Relaxed structures: Ga2Al3P5

Hydrostatic pressure was applied to Ga2Al3P5. The atoms and the lattice relaxed at each pressure.

Ga2Al3P5 (I-4m2), relaxed in PBE (VASP):
{"group": "I-4m2", "cell": {"a": 3.896, "c": 27.484}, "sites": [["Al", "2b", 0, 0, 0.5], ["Al", "4e", 0, 0, 0.1], ["Ga", "4e", 0, 0, 0.3], ["P", "2d", 0, 0.5, 0.75], ["P", "4f", 0, 0.5, 0.1498], ["P", "4f", 0, 0.5, 0.55]]}

Ga2Al3P5 (I-4m2), relaxed in SCAN (VASP):
{"group": "I-4m2", "cell": {"a": 3.862, "c": 27.263}, "sites": [["Al", "2b", 0, 0, 0.5], ["Al", "4e", 0, 0, 0.1002], ["Ga", "4e", 0, 0, 0.2997], ["P", "2d", 0, 0.5, 0.75], ["P", "4f", 0, 0.5, 0.1501], ["P", "4f", 0, 0.5, 0.5501]]}

Ga2Al3P5 (I-4m2), at 1.5 GPa, relaxed in PBE (VASP):
{"group": "I-4m2", "cell": {"a": 3.873, "c": 27.321}, "sites": [["Al", "2a", 0, 0, 0], ["Al", "4e", 0, 0, 0.4], ["Ga", "4e", 0, 0, 0.2], ["P", "2c", 0, 0.5, 0.25], ["P", "4f", 0, 0.5, 0.05], ["P", "4f", 0, 0.5, 0.6498]]}

Ga2Al3P5 (I-4m2), at 1.5 GPa, relaxed in SCAN (VASP):
{"group": "I-4m2", "cell": {"a": 3.842, "c": 27.109}, "sites": [["Al", "2a", 0, 0, 0], ["Al", "4e", 0, 0, 0.3997], ["Ga", "4e", 0, 0, 0.2003], ["P", "2c", 0, 0.5, 0.25], ["P", "4f", 0, 0.5, 0.0502], ["P", "4f", 0, 0.5, 0.6502]]}

Ga2Al3P5 (I-4m2), at 3 GPa, relaxed in PBE (VASP):
{"group": "I-4m2", "cell": {"a": 3.851, "c": 27.168}, "sites": [["Al", "2b", 0, 0, 0.5], ["Al", "4e", 0, 0, 0.1], ["Ga", "4e", 0, 0, 0.3], ["P", "2d", 0, 0.5, 0.75], ["P", "4f", 0, 0.5, 0.1499], ["P", "4f", 0, 0.5, 0.55]]}

Ga2Al3P5 (I-4m2), at 3 GPa, relaxed in SCAN (VASP):
{"group": "I-4m2", "cell": {"a": 3.823, "c": 26.969}, "sites": [["Al", "2b", 0, 0, 0.5], ["Al", "4e", 0, 0, 0.1004], ["Ga", "4e", 0, 0, 0.2997], ["P", "2d", 0, 0.5, 0.75], ["P", "4f", 0, 0.5, 0.1503], ["P", "4f", 0, 0.5, 0.5502]]}

Ga2Al3P5 (I-4m2), at 4.5 GPa, relaxed in PBE (VASP):
{"group": "I-4m2", "cell": {"a": 3.831, "c": 27.026}, "sites": [["Al", "2b", 0, 0, 0.5], ["Al", "4e", 0, 0, 0.1001], ["Ga", "4e", 0, 0, 0.2999], ["P", "2d", 0, 0.5, 0.75], ["P", "4f", 0, 0.5, 0.1499], ["P", "4f", 0, 0.5, 0.5501]]}

Ga2Al3P5 (I-4m2), at 4.5 GPa, relaxed in SCAN (VASP):
{"group": "I-4m2", "cell": {"a": 3.805, "c": 26.838}, "sites": [["Al", "2b", 0, 0, 0.5], ["Al", "4e", 0, 0, 0.1004], ["Ga", "4e", 0, 0, 0.2997], ["P", "2d", 0, 0.5, 0.75], ["P", "4f", 0, 0.5, 0.1503], ["P", "4f", 0, 0.5, 0.5503]]}

Ga2Al3P5 (I-4m2), at 6 GPa, relaxed in PBE (VASP):
{"group": "I-4m2", "cell": {"a": 3.813, "c": 26.892}, "sites": [["Al", "2b", 0, 0, 0.5], ["Al", "4e", 0, 0, 0.1001], ["Ga", "4e", 0, 0, 0.2999], ["P", "2d", 0, 0.5, 0.75], ["P", "4f", 0, 0.5, 0.1499], ["P", "4f", 0, 0.5, 0.5501]]}

Ga2Al3P5 (I-4m2), at 6 GPa, relaxed in SCAN (VASP):
{"group": "I-4m2", "cell": {"a": 3.788, "c": 26.711}, "sites": [["Al", "2b", 0, 0, 0.5], ["Al", "4e", 0, 0, 0.1003], ["Ga", "4e", 0, 0, 0.2998], ["P", "2d", 0, 0.5, 0.75], ["P", "4f", 0, 0.5, 0.1502], ["P", "4f", 0, 0.5, 0.5502]]}
